Relaxed structures: PtNi3Si4

Films of PtNi3Si4 with (010) faces were cut to different thicknesses. Each has the bulk's composition, and bare surfaces. Indices refer to the conventional cell of the ordered crystal (P21/m). The in-plane lattice was held at the bulk's, and all atoms relaxed.

The (010) surface of PtNi3Si4 (P21/m), 3.4 Å film, relaxed in r2SCAN:
16
Lattice="11.4183 0.0046 0 -0.0246 5.2398 0 0 0 14.7012" pbc="T T F"
Si 7.863 3.509 5.993
Ni 5.821 2.515 6.135
Si 4.291 0.885 6.274
Ni 6.361 5.123 6.319
Si 0.074 1.084 7.055
Si 4.048 3.686 7.069
Pt 9.668 2.546 7.172
Ni 8.979 5.134 7.349
Ni 2.415 0.111 7.352
Pt 1.726 2.699 7.529
Si 7.346 1.558 7.632
Si 11.32 4.161 7.646
Ni 5.032 0.121 8.382
Si 7.103 4.359 8.427
Ni 5.573 2.73 8.566
Si 3.531 1.736 8.708

The (010) surface of PtNi3Si4 (P21/m), 3.4 Å film, relaxed in PBEsol:
16
Lattice="11.3359 0.0001 0 -0.0265 5.2277 0 0 0 14.7012" pbc="T T F"
Si 7.814 3.515 5.947
Ni 5.785 2.509 6.119
Si 4.224 0.924 6.302
Ni 6.269 5.087 6.295
Si 0.058 1.099 7.078
Si 4.05 3.704 7.069
Pt 9.553 2.533 7.208
Ni 8.95 5.127 7.328
Ni 2.36 0.101 7.373
Pt 1.757 2.694 7.493
Si 7.26 1.524 7.632
Si 11.251 4.129 7.623
Ni 5.04 0.141 8.406
Si 7.086 4.304 8.4
Ni 5.524 2.719 8.582
Si 3.496 1.713 8.754

The (010) surface of PtNi3Si4 (P21/m), 5.1 Å film, relaxed in r2SCAN:
24
Lattice="11.4183 0.0046 0 -0.0246 5.2398 0 0 0 16.4024" pbc="T T F"
Pt 1.166 2.661 6.515
Si 11.088 0.788 6.586
Si 3.328 3.622 6.627
Si 8.789 3.597 6.589
Ni 7.417 0.075 6.692
Si 5.351 0.954 6.682
Ni 6.731 2.707 6.739
Ni 1.818 0.034 6.786
Si 8.01 1.61 8.201
Si 2.488 1.68 8.201
Ni 4.598 2.608 8.201
Pt 10.248 2.568 8.201
Si 0.425 4.272 8.201
Si 6.1 4.305 8.201
Ni 3.944 5.233 8.201
Ni 9.578 5.198 8.201
Ni 1.818 0.034 9.616
Ni 7.417 0.075 9.71
Si 5.351 0.954 9.721
Ni 6.731 2.707 9.664
Si 11.088 0.788 9.816
Si 3.328 3.622 9.775
Si 8.789 3.597 9.813
Pt 1.166 2.661 9.887

The (010) surface of PtNi3Si4 (P21/m), 5.1 Å film, relaxed in PBEsol:
24
Lattice="11.3359 0.0001 0 -0.0265 5.2277 0 0 0 16.4024" pbc="T T F"
Pt 1.161 2.656 6.511
Si 10.996 0.779 6.587
Si 3.339 3.6 6.599
Si 8.73 3.596 6.588
Ni 1.819 0.033 6.745
Ni 7.358 0.089 6.66
Si 5.278 0.943 6.654
Ni 6.662 2.706 6.694
Si 7.913 1.612 8.201
Si 2.464 1.661 8.201
Ni 4.578 2.592 8.201
Pt 10.174 2.559 8.201
Si 0.452 4.261 8.201
Si 6.085 4.289 8.201
Ni 3.915 5.203 8.201
Ni 9.492 5.187 8.201
Ni 1.819 0.033 9.657
Ni 7.358 0.089 9.742
Si 5.278 0.943 9.749
Ni 6.662 2.706 9.709
Si 10.996 0.779 9.816
Si 3.339 3.6 9.803
Si 8.73 3.596 9.814
Pt 1.161 2.656 9.892

The (010) surface of PtNi3Si4 (P21/m), 6.8 Å film, relaxed in r2SCAN:
32
Lattice="11.4183 0.0046 0 -0.0246 5.2398 0 0 0 18.1036" pbc="T T F"
Ni 6.158 0.076 6.338
Si 4.083 4.03 6.519
Si 0.213 1.165 6.598
Ni 6.059 2.722 6.736
Ni 2.277 0.204 6.82
Si 4.249 1.334 6.822
Pt 1.923 2.851 6.932
Si 8.001 4.139 6.929
Si 7.878 1.449 7.306
Pt 10.028 2.828 7.308
Ni 9.887 0.237 7.904
Si 0.541 4.457 8.081
Si 5.785 4.264 8.35
Si 2.173 1.478 8.782
Ni 4.311 2.575 8.83
Ni 3.773 5.182 8.911
Ni 7.62 0.062 9.192
Ni 7.082 2.67 9.274
Si 9.22 3.767 9.321
Si 5.609 0.98 9.754
Si 10.853 0.787 10.023
Ni 1.506 5.008 10.199
Pt 1.366 2.417 10.796
Si 3.515 3.796 10.798
Si 3.392 1.105 11.174
Pt 9.47 2.393 11.172
Si 7.145 3.91 11.281
Ni 9.117 5.041 11.284
Ni 5.335 2.522 11.368
Si 11.181 4.08 11.505
Si 7.31 1.215 11.585
Ni 5.236 5.169 11.765

The (010) surface of PtNi3Si4 (P21/m), 6.8 Å film, relaxed in PBEsol:
32
Lattice="11.3359 0.0001 0 -0.0265 5.2277 0 0 0 18.1036" pbc="T T F"
Ni 6.146 0.068 6.35
Si 4.067 3.999 6.485
Si 0.216 1.114 6.58
Ni 6.044 2.715 6.738
Ni 2.268 0.175 6.806
Si 4.235 1.317 6.825
Pt 1.922 2.822 6.885
Si 8.002 4.114 6.869
Si 7.846 1.452 7.343
Pt 10.033 2.814 7.335
Ni 9.814 0.217 7.883
Si 0.571 4.399 8.12
Si 5.756 4.248 8.36
Si 2.142 1.483 8.768
Ni 4.268 2.575 8.808
Ni 3.728 5.16 8.896
Ni 7.581 0.067 9.207
Ni 7.041 2.653 9.295
Si 9.167 3.745 9.336
Si 5.554 0.98 9.743
Si 10.738 0.829 9.983
Ni 1.495 5.011 10.22
Pt 1.276 2.414 10.769
Si 3.464 3.776 10.761
Si 3.307 1.114 11.234
Pt 9.387 2.406 11.218
Si 7.074 3.911 11.278
Ni 9.041 5.053 11.298
Ni 5.266 2.513 11.365
Si 11.094 4.114 11.523
Si 7.242 1.229 11.619
Ni 5.164 5.16 11.753
